Relaxed structures: Pb8Se5Te3

One point defect at a time was put into Pb8Se5Te3: Se vacancy (site 3 of 3); Te-on-Se antisite (site 3 of 3); Te-on-Pb antisite (site 3 of 4). The perfect cell has 48 atoms. Its lattice was held, and the atoms relaxed.

Pb8Se5Te3 (R-3m), relaxed in HSE06:
{"group": "R-3m", "cell": {"a": 4.454, "c": 87.271}, "sites": [["Pb", "6c", 0, 0, 0.0622], ["Pb", "6c", 0, 0, 0.1865], ["Pb", "6c", 0, 0, 0.3109], ["Pb", "6c", 0, 0, 0.4353], ["Se", "3b", 0, 0, 0.5], ["Se", "6c", 0, 0, 0.2512], ["Se", "6c", 0, 0, 0.3756], ["Te", "3a", 0, 0, 0], ["Te", "6c", 0, 0, 0.1244]]}

A neutral Se vacancy (site 3 of 3) in Pb8Se5Te3 (R-3m), 48-atom cell, relaxed in HSE06:
{"group": "C2/m", "cell": {"a": 7.714, "b": 13.362, "c": 29.204, "beta": 95.05}, "sites": [["Pb", "4i", 0.0616, 0.5, 0.6878], ["Pb", "4i", 0.064, 0, 0.19], ["Pb", "4i", 0.1885, 0, 0.5678], ["Pb", "4i", 0.1937, 0.5, 0.0567], ["Pb", "8j", 0.0627, 0.1671, 0.6878], ["Pb", "8j", 0.0646, 0.3335, 0.1933], ["Pb", "8j", 0.1822, 0.1632, 0.0567], ["Pb", "8j", 0.1896, 0.3337, 0.5678], ["Se", "4g", 0, 0.3332, 0], ["Se", "4i", 0.1242, 0, 0.3724], ["Se", "4i", 0.2487, 0.5, 0.2517], ["Se", "8j", 0.124, 0.3333, 0.3722], ["Se", "8j", 0.2486, 0.3326, 0.7483], ["Te", "2d", 0, 0.5, 0.5], ["Te", "4h", 0, 0.1667, 0.5], ["Te", "4i", 0.1229, 0.5, 0.8763], ["Te", "8j", 0.1267, 0.1677, 0.8764]]}

A neutral Se vacancy (site 3 of 3) in Pb8Se5Te3 (R-3m), 48-atom cell, relaxed in PBEsol (doubtful: it relaxed to a cell whose proportions differ from the given one's by over 8%):
{"group": "C2/m", "cell": {"a": 7.629, "b": 13.213, "c": 28.861, "beta": 95.05}, "sites": [["Pb", "4i", 0.0619, 0.5, 0.6878], ["Pb", "4i", 0.0641, 0, 0.1902], ["Pb", "4i", 0.1889, 0, 0.5681], ["Pb", "4i", 0.1957, 0.5, 0.0561], ["Pb", "8j", 0.0627, 0.1669, 0.6878], ["Pb", "8j", 0.0645, 0.3335, 0.1935], ["Pb", "8j", 0.1811, 0.1622, 0.0561], ["Pb", "8j", 0.1895, 0.3335, 0.5681], ["Se", "4g", 0, 0.3332, 0], ["Se", "4i", 0.1241, 0, 0.372], ["Se", "4i", 0.2497, 0, 0.7484], ["Se", "8j", 0.1239, 0.3333, 0.3721], ["Se", "8j", 0.2496, 0.3334, 0.7484], ["Te", "2d", 0, 0.5, 0.5], ["Te", "4h", 0, 0.1667, 0.5], ["Te", "4i", 0.1206, 0.5, 0.8766], ["Te", "8j", 0.1281, 0.1689, 0.8766]]}

A neutral Se vacancy (site 3 of 3) in Pb8Se5Te3 (R-3m), 48-atom cell, relaxed in r2SCAN:
{"group": "C2/m", "cell": {"a": 7.731, "b": 13.39, "c": 29.233, "beta": 95.06}, "sites": [["Pb", "4i", 0.0619, 0.5, 0.6878], ["Pb", "4i", 0.0641, 0, 0.1902], ["Pb", "4i", 0.1887, 0, 0.5679], ["Pb", "4i", 0.1945, 0.5, 0.0564], ["Pb", "8j", 0.0626, 0.1669, 0.6878], ["Pb", "8j", 0.0646, 0.3335, 0.1933], ["Pb", "8j", 0.1818, 0.1628, 0.0564], ["Pb", "8j", 0.1896, 0.3336, 0.568], ["Se", "4g", 0, 0.3332, 0], ["Se", "4i", 0.1241, 0, 0.3722], ["Se", "4i", 0.2491, 0.5, 0.2517], ["Se", "8j", 0.124, 0.3333, 0.3721], ["Se", "8j", 0.2488, 0.3327, 0.7483], ["Te", "2d", 0, 0.5, 0.5], ["Te", "4h", 0, 0.1667, 0.5], ["Te", "4i", 0.1225, 0.5, 0.8763], ["Te", "8j", 0.1269, 0.168, 0.8764]]}

A neutral Te-on-Se antisite (site 3 of 3) in Pb8Se5Te3 (R-3m), 48-atom cell, relaxed in HSE06:
{"group": "C2/m", "cell": {"a": 7.714, "b": 13.362, "c": 29.204, "beta": 95.05}, "sites": [["Pb", "4i", 0.0616, 0.5, 0.6857], ["Pb", "4i", 0.0655, 0, 0.1964], ["Pb", "4i", 0.1765, 0.5, 0.0616], ["Pb", "4i", 0.1888, 0, 0.5671], ["Pb", "8j", 0.0621, 0.1668, 0.6857], ["Pb", "8j", 0.0652, 0.3333, 0.1954], ["Pb", "8j", 0.1892, 0.3335, 0.5671], ["Pb", "8j", 0.1925, 0.172, 0.0616], ["Se", "4g", 0, 0.3334, 0], ["Se", "4i", 0.1246, 0, 0.3739], ["Se", "4i", 0.25, 0, 0.7453], ["Se", "8j", 0.1245, 0.3333, 0.3737], ["Se", "8j", 0.2476, 0.3325, 0.7453], ["Te", "2a", 0, 0, 0], ["Te", "2d", 0, 0.5, 0.5], ["Te", "4h", 0, 0.1667, 0.5], ["Te", "4i", 0.1291, 0.5, 0.8714], ["Te", "8j", 0.1211, 0.164, 0.8714]]}

A neutral Te-on-Se antisite (site 3 of 3) in Pb8Se5Te3 (R-3m), 48-atom cell, relaxed in PBEsol (doubtful: it relaxed to a cell whose proportions differ from the given one's by over 8%):
{"group": "C2/m", "cell": {"a": 7.629, "b": 13.213, "c": 28.861, "beta": 95.05}, "sites": [["Pb", "4i", 0.0619, 0.5, 0.6856], ["Pb", "4i", 0.0658, 0, 0.1972], ["Pb", "4i", 0.1761, 0.5, 0.0616], ["Pb", "4i", 0.1891, 0, 0.5674], ["Pb", "8j", 0.0618, 0.1667, 0.6856], ["Pb", "8j", 0.0653, 0.3334, 0.1956], ["Pb", "8j", 0.1892, 0.3334, 0.5673], ["Pb", "8j", 0.1928, 0.1723, 0.0616], ["Se", "4g", 0, 0.3334, 0], ["Se", "4i", 0.1246, 0, 0.3738], ["Se", "4i", 0.2499, 0, 0.7451], ["Se", "8j", 0.1245, 0.3333, 0.3737], ["Se", "8j", 0.2475, 0.3325, 0.7451], ["Te", "2a", 0, 0, 0], ["Te", "2d", 0, 0.5, 0.5], ["Te", "4h", 0, 0.1666, 0.5], ["Te", "4i", 0.1297, 0.5, 0.8712], ["Te", "8j", 0.1207, 0.1637, 0.8712]]}

A neutral Te-on-Se antisite (site 3 of 3) in Pb8Se5Te3 (R-3m), 48-atom cell, relaxed in r2SCAN:
{"group": "C2/m", "cell": {"a": 7.731, "b": 13.39, "c": 29.233, "beta": 95.06}, "sites": [["Pb", "4i", 0.0616, 0.5, 0.6856], ["Pb", "4i", 0.0656, 0, 0.1966], ["Pb", "4i", 0.1764, 0.5, 0.0616], ["Pb", "4i", 0.1889, 0, 0.5672], ["Pb", "8j", 0.062, 0.1668, 0.6856], ["Pb", "8j", 0.0653, 0.3333, 0.1957], ["Pb", "8j", 0.1892, 0.3334, 0.5672], ["Pb", "8j", 0.1926, 0.1721, 0.0616], ["Se", "4g", 0, 0.3334, 0], ["Se", "4i", 0.1246, 0, 0.3738], ["Se", "4i", 0.2498, 0, 0.7451], ["Se", "8j", 0.1245, 0.3333, 0.3737], ["Se", "8j", 0.2475, 0.3326, 0.7451], ["Te", "2a", 0, 0, 0], ["Te", "2d", 0, 0.5, 0.5], ["Te", "4h", 0, 0.1666, 0.5], ["Te", "4i", 0.1288, 0.5, 0.8713], ["Te", "8j", 0.1211, 0.1641, 0.8712]]}

A neutral Te-on-Pb antisite (site 3 of 4) in Pb8Se5Te3 (R-3m), 48-atom cell, relaxed in HSE06:
48
Lattice="0 -7.7143 0 -6.6808 3.8572 0 2.2269 -1.2857 -29.0903" pbc="T T T"
Se 0.001 -5.241 -29.076
Pb -2.222 -3.901 -27.367
Pb -4.46 -0.046 -27.368
Pb 0 -0.034 -27.361
Te -4.457 -2.6 -25.409
Te 0.001 -2.597 -25.404
Te -2.224 1.26 -25.406
Pb -4.452 -5.143 -23.445
Pb -0.002 -5.141 -23.447
Pb -2.224 -1.288 -23.445
Se -0.007 -7.675 -21.717
Se -2.227 -3.82 -21.72
Se -4.446 0.043 -21.715
Pb -2.226 -6.399 -19.985
Pb -4.446 -2.526 -19.975
Pb -0.004 -2.527 -19.975
Se -2.228 -1.176 -18.252
Se -4.465 -5.035 -18.226
Se 0.012 -5.037 -18.225
Pb 0.036 -7.651 -16.516
Pb -2.226 -3.73 -16.496
Pb -4.488 0.062 -16.514
Te -2.226 -6.186 -14.537
Te -4.495 -2.44 -14.541
Te 0.042 -2.441 -14.541
Pb -4.386 -5.055 -12.569
Pb -0.066 -5.052 -12.568
Pb -2.227 -1.145 -12.602
Se -2.228 -3.509 -11.042
Se -0.158 -7.554 -10.723
Se -4.296 0.162 -10.726
Te -2.228 -6.422 -9.118
Pb -4.369 -2.568 -9.119
Pb -0.085 -2.563 -9.12
Se -0.159 -5.29 -7.51
Se -4.294 2.425 -7.513
Se -2.226 -1.62 -7.192
Pb -4.388 -0.081 -5.67
Pb -0.07 -0.078 -5.669
Pb -2.227 -3.987 -5.636
Te -4.495 -2.689 -3.695
Te 0.042 -2.689 -3.695
Te -2.227 1.056 -3.699
Pb 0.034 -5.199 -1.727
Pb -2.227 -1.407 -1.744
Pb -4.489 2.515 -1.725
Se -4.464 -0.092 -0.014
Se -6.671 3.764 -0.013

A neutral Te-on-Pb antisite (site 3 of 4) in Pb8Se5Te3 (R-3m), 48-atom cell, relaxed in PBEsol (doubtful: it relaxed to a cell whose proportions differ from the given one's by over 8%):
48
Lattice="0 -7.6287 0 -6.6066 3.8143 0 2.2022 -1.2714 -28.7484" pbc="T T T"
Pb -2.204 -3.858 -27.052
Pb -4.404 -0.043 -27.051
Pb -0.001 -0.046 -27.048
Te -4.407 -2.569 -25.11
Te 0.001 -2.571 -25.106
Te -2.199 1.248 -25.108
Pb -4.404 -5.082 -23.159
Pb 0.001 -5.081 -23.155
Pb -2.201 -1.269 -23.162
Se -0.003 -7.596 -21.455
Se -2.202 -3.778 -21.457
Se -4.401 0.037 -21.454
Pb -2.201 -6.306 -19.738
Pb -4.403 -2.492 -19.736
Pb 0.001 -2.492 -19.735
Se -4.409 -4.992 -18.012
Se 0.005 -4.994 -18.012
Se -2.204 -1.169 -18.026
Pb 0.012 -7.552 -16.316
Pb -2.201 -3.692 -16.31
Pb -4.415 0.075 -16.314
Te -2.202 -6.142 -14.357
Te -4.442 -2.425 -14.361
Te 0.037 -2.426 -14.362
Pb -2.201 -1.148 -12.465
Pb -4.365 -4.989 -12.394
Pb -0.035 -4.984 -12.391
Se -2.204 -3.519 -10.884
Se -0.132 -7.491 -10.608
Se -4.274 0.136 -10.611
Te -2.202 -6.352 -9.012
Pb -4.33 -2.539 -9.013
Pb -0.074 -2.535 -9.013
Se -0.132 -5.212 -7.414
Se -4.271 2.415 -7.417
Se -2.201 -1.557 -7.14
Pb -2.203 -3.927 -5.559
Pb -4.369 -0.092 -5.635
Pb -0.04 -0.088 -5.633
Te 0.038 -2.65 -3.664
Te -4.442 -2.65 -3.664
Te -2.202 1.065 -3.669
Pb 0.01 -5.152 -1.715
Pb -2.203 -1.386 -1.717
Pb -4.416 2.475 -1.713
Se -2.201 -3.908 -0.002
Se -4.409 -0.082 -0.016
Se -6.602 3.731 -0.017

A neutral Te-on-Pb antisite (site 3 of 4) in Pb8Se5Te3 (R-3m), 48-atom cell, relaxed in r2SCAN:
48
Lattice="0 -7.7308 0 -6.695 3.8654 0 2.2317 -1.2885 -29.1196" pbc="T T T"
Se 0.001 -5.257 -29.106
Pb -2.229 -3.91 -27.395
Pb -4.468 -0.046 -27.395
Pb 0 -0.038 -27.39
Te -4.466 -2.606 -25.432
Te 0.001 -2.605 -25.427
Te -2.229 1.261 -25.43
Pb -4.462 -5.153 -23.463
Pb -0.001 -5.151 -23.463
Pb -2.229 -1.289 -23.463
Se -0.006 -7.691 -21.734
Se -2.231 -3.827 -21.737
Se -4.457 0.044 -21.733
Pb -2.231 -6.406 -20.001
Pb -4.457 -2.529 -19.995
Pb -0.003 -2.529 -19.995
Se -2.232 -1.175 -18.272
Se -4.473 -5.045 -18.248
Se 0.01 -5.047 -18.247
Pb 0.033 -7.663 -16.535
Pb -2.231 -3.733 -16.519
Pb -4.494 0.067 -16.533
Te -2.231 -6.197 -14.556
Te -4.505 -2.443 -14.556
Te 0.041 -2.444 -14.555
Pb -4.397 -5.062 -12.576
Pb -0.064 -5.059 -12.574
Pb -2.231 -1.141 -12.622
Se -2.232 -3.509 -11.056
Se -0.145 -7.578 -10.742
Se -4.32 0.153 -10.746
Te -2.232 -6.436 -9.128
Pb -4.378 -2.573 -9.129
Pb -0.086 -2.569 -9.13
Se -0.146 -5.295 -7.512
Se -4.317 2.437 -7.515
Se -2.231 -1.633 -7.2
Pb -4.399 -0.085 -5.684
Pb -0.068 -0.082 -5.683
Pb -2.232 -4.002 -5.636
Te -4.505 -2.698 -3.702
Te 0.042 -2.699 -3.702
Te -2.232 1.055 -3.702
Pb 0.03 -5.214 -1.728
Pb -2.232 -1.414 -1.741
Pb -4.496 2.516 -1.726
Se -4.472 -0.094 -0.013
Se -6.686 3.77 -0.013

A neutral Te-on-Pb antisite (site 3 of 4) in Pb8Se5Te3 (R-3m), 48-atom cell, relaxed in r2SCAN+rVV10:
48
Lattice="0 -7.681 0 -6.652 3.8405 0 2.2173 -1.2802 -28.9341" pbc="T T T"
Se 0 -5.225 -28.926
Pb -2.217 -3.887 -27.223
Pb -4.436 -0.048 -27.223
Pb -0.001 -0.047 -27.219
Te -4.437 -2.589 -25.271
Te 0.001 -2.59 -25.266
Te -2.215 1.254 -25.269
Pb -4.434 -5.117 -23.311
Pb 0 -5.117 -23.309
Pb -2.216 -1.278 -23.313
Se -0.003 -7.644 -21.593
Se -2.217 -3.802 -21.597
Se -4.431 0.041 -21.593
Pb -2.216 -6.35 -19.868
Pb -4.432 -2.506 -19.866
Pb -0.001 -2.507 -19.865
Se -2.218 -1.167 -18.152
Se -4.442 -5.017 -18.131
Se 0.008 -5.019 -18.13
Pb 0.02 -7.602 -16.424
Pb -2.217 -3.704 -16.416
Pb -4.453 0.079 -16.422
Te -2.217 -6.161 -14.462
Te -4.474 -2.431 -14.458
Te 0.039 -2.431 -14.458
Pb -2.217 -1.13 -12.551
Pb -4.382 -5.019 -12.481
Pb -0.049 -5.016 -12.479
Se -2.218 -3.494 -10.982
Se -0.133 -7.538 -10.677
Se -4.302 0.143 -10.68
Te -2.217 -6.395 -9.07
Pb -4.35 -2.557 -9.071
Pb -0.084 -2.553 -9.072
Se -0.134 -5.253 -7.462
Se -4.3 2.428 -7.464
Se -2.217 -1.615 -7.158
Pb -4.385 -0.095 -5.664
Pb -0.052 -0.092 -5.662
Pb -2.218 -3.98 -5.59
Te -4.474 -2.679 -3.684
Te 0.04 -2.679 -3.684
Te -2.217 1.05 -3.681
Pb 0.018 -5.191 -1.722
Pb -2.217 -1.409 -1.728
Pb -4.454 2.49 -1.721
Se -4.442 -0.091 -0.015
Se -6.645 3.748 -0.015
